Relaxed structures: Y3PtAl3Ge2

Films of Y3PtAl3Ge2 with (10-10) faces were cut to different thicknesses. Each has the bulk's composition, and bare surfaces. Indices refer to the conventional cell of the ordered crystal (P-62m). The in-plane lattice was held at the bulk's, and all atoms relaxed.

Y3PtAl3Ge2 (P-62m), relaxed in r2SCAN+D3(BJ)+SOC:
{"group": "P-62m", "cell": {"a": 6.928, "c": 4.209}, "sites": [["Al", "3g", 0, 0.7689, 0.5], ["Ge", "2d", "1/3", "2/3", 0.5], ["Pt", "1a", 0, 0, 0], ["Y", "3f", 0, 0.4157, 0]]}

The (10-10) surface of Y3PtAl3Ge2 (P-62m), 6.0 Å film, relaxed in r2SCAN:
9
Lattice="6.9713 0 0 0 4.2291 0 0 0 17.9785" pbc="T T F"
Y 4.973 0 6.534
Ge 6.902 2.115 6.944
Al 2.646 2.115 7.618
Y 0.599 0 8.989
Pt 3.533 0 8.989
Al 5.168 2.115 8.989
Al 2.646 2.115 10.36
Ge 6.902 2.115 11.035
Y 4.973 0 11.445

The (10-10) surface of Y3PtAl3Ge2 (P-62m), 6.0 Å film, relaxed in PBEsol:
9
Lattice="6.9169 0 0 0 4.1957 0 0 0 17.9785" pbc="T T F"
Y 4.928 0 6.552
Ge 6.853 2.098 6.947
Al 2.618 2.098 7.61
Y 0.595 0 8.989
Pt 3.507 0 8.989
Al 5.142 2.098 8.989
Al 2.618 2.098 10.368
Ge 6.853 2.098 11.032
Y 4.928 0 11.427

The (10-10) surface of Y3PtAl3Ge2 (P-62m), 6.0 Å film, relaxed in r2SCAN+D3(BJ)+SOC:
9
Lattice="6.9272 0 0 0 4.2113 0 0 0 17.9785" pbc="T T F"
Y 4.937 0 6.527
Ge 6.865 2.106 6.944
Al 2.627 2.106 7.616
Y 0.593 0 8.989
Pt 3.514 0 8.989
Al 5.135 2.106 8.989
Al 2.627 2.106 10.363
Ge 6.865 2.106 11.034
Y 4.937 0 11.451

The (10-10) surface of Y3PtAl3Ge2 (P-62m), 12.0 Å film, relaxed in r2SCAN:
18
Lattice="6.9713 0 0 0 4.2291 0 0 0 23.9689" pbc="T T F"
Y 4.878 0 6.518
Ge 6.865 2.115 6.918
Al 2.677 2.115 7.5
Y 0.608 0 8.861
Al 5.125 2.115 8.94
Pt 3.507 0 9.07
Al 2.703 2.115 10.319
Ge 0.018 2.115 10.958
Y 4.99 0 11.529
Y 1.504 0 12.44
Ge 3.503 2.115 13.011
Al 6.189 2.115 13.65
Pt 0.022 0 14.899
Al 1.639 2.115 15.029
Y 4.093 0 15.108
Al 6.163 2.115 16.469
Ge 3.379 2.115 17.051
Y 1.393 0 17.451

The (10-10) surface of Y3PtAl3Ge2 (P-62m), 12.0 Å film, relaxed in PBEsol:
18
Lattice="6.9169 0 0 0 4.1957 0 0 0 23.9689" pbc="T T F"
Y 4.85 0 6.565
Ge 6.822 2.098 6.949
Al 2.645 2.098 7.527
Y 0.599 0 8.902
Al 5.099 2.098 8.966
Pt 3.481 0 9.076
Al 2.671 2.098 10.353
Ge 0.015 2.098 10.969
Y 4.943 0 11.524
Y 1.485 0 12.445
Ge 3.473 2.098 13
Al 6.129 2.098 13.616
Pt 0.023 0 14.893
Al 1.641 2.098 15.003
Y 4.057 0 15.067
Al 6.103 2.098 16.442
Ge 3.364 2.098 17.02
Y 1.392 0 17.404

The (10-10) surface of Y3PtAl3Ge2 (P-62m), 12.0 Å film, relaxed in r2SCAN+D3(BJ)+SOC:
18
Lattice="6.9272 0 0 0 4.2113 0 0 0 23.9689" pbc="T T F"
Y 4.84 0 6.527
Ge 6.828 2.106 6.931
Al 2.654 2.106 7.514
Y 0.599 0 8.874
Al 5.094 2.106 8.951
Pt 3.488 0 9.085
Al 2.687 2.106 10.33
Ge 0.02 2.106 10.961
Y 4.963 0 11.535
Y 1.499 0 12.434
Ge 3.484 2.106 13.008
Al 6.15 2.106 13.639
Pt 0.024 0 14.884
Al 1.63 2.106 15.018
Y 4.062 0 15.094
Al 6.118 2.106 16.455
Ge 3.365 2.106 17.038
Y 1.376 0 17.442

The (10-10) surface of Y3PtAl3Ge2 (P-62m), 18.0 Å film, relaxed in r2SCAN:
27
Lattice="6.9713 0 0 0 4.2291 0 0 0 29.9592" pbc="T T F"
Y 4.856 0 6.515
Ge 6.841 2.115 6.917
Al 2.639 2.115 7.49
Y 0.583 0 8.864
Al 5.095 2.115 8.927
Pt 3.477 0 9.045
Al 2.677 2.115 10.304
Ge 0.005 2.115 10.965
Y 4.959 0 11.471
Y 1.502 0 12.445
Ge 3.516 2.115 12.98
Al 6.238 2.115 13.575
Pt 0.052 0 14.98
Y 4.128 0 14.98
Al 1.669 2.115 14.98
Al 6.238 2.115 16.384
Ge 3.516 2.115 16.979
Y 1.502 0 17.514
Y 4.959 0 18.488
Ge 0.005 2.115 18.994
Al 2.677 2.115 19.655
Pt 3.477 0 20.914
Al 5.095 2.115 21.032
Y 0.583 0 21.095
Al 2.639 2.115 22.469
Ge 6.841 2.115 23.043
Y 4.856 0 23.444

The (10-10) surface of Y3PtAl3Ge2 (P-62m), 18.0 Å film, relaxed in PBEsol:
27
Lattice="6.9169 0 0 0 4.1957 0 0 0 29.9592" pbc="T T F"
Y 4.836 0 6.579
Ge 6.803 2.098 6.964
Al 2.615 2.098 7.538
Y 0.581 0 8.921
Al 5.077 2.098 8.973
Pt 3.458 0 9.072
Al 2.649 2.098 10.355
Ge 0.006 2.098 10.988
Y 4.917 0 11.494
Y 1.481 0 12.468
Ge 3.482 2.098 12.99
Al 6.163 2.098 13.575
Pt 0.042 0 14.98
Y 4.082 0 14.98
Al 1.659 2.098 14.98
Al 6.163 2.098 16.384
Ge 3.482 2.098 16.969
Y 1.481 0 17.491
Y 4.917 0 18.465
Ge 0.006 2.098 18.971
Al 2.649 2.098 19.604
Pt 3.458 0 20.887
Y 0.581 0 21.039
Al 5.077 2.098 20.986
Al 2.615 2.098 22.421
Ge 6.803 2.098 22.995
Y 4.836 0 23.38

The (10-10) surface of Y3PtAl3Ge2 (P-62m), 18.0 Å film, relaxed in r2SCAN+D3(BJ)+SOC:
27
Lattice="6.9272 0 0 0 4.2113 0 0 0 29.9592" pbc="T T F"
Y 4.819 0 6.539
Ge 6.803 2.106 6.945
Al 2.616 2.106 7.521
Y 0.574 0 8.894
Al 5.064 2.106 8.955
Pt 3.457 0 9.075
Al 2.659 2.106 10.33
Ge 0.008 2.106 10.984
Y 4.931 0 11.494
Y 1.496 0 12.456
Ge 3.497 2.106 12.991
Al 6.196 2.106 13.581
Pt 0.054 0 14.98
Y 4.098 0 14.98
Al 1.662 2.106 14.98
Al 6.196 2.106 16.378
Ge 3.497 2.106 16.968
Y 1.496 0 17.503
Y 4.931 0 18.465
Ge 0.008 2.106 18.975
Al 2.659 2.106 19.629
Pt 3.457 0 20.884
Al 5.064 2.106 21.005
Y 0.574 0 21.065
Al 2.616 2.106 22.438
Ge 6.803 2.106 23.014
Y 4.819 0 23.42
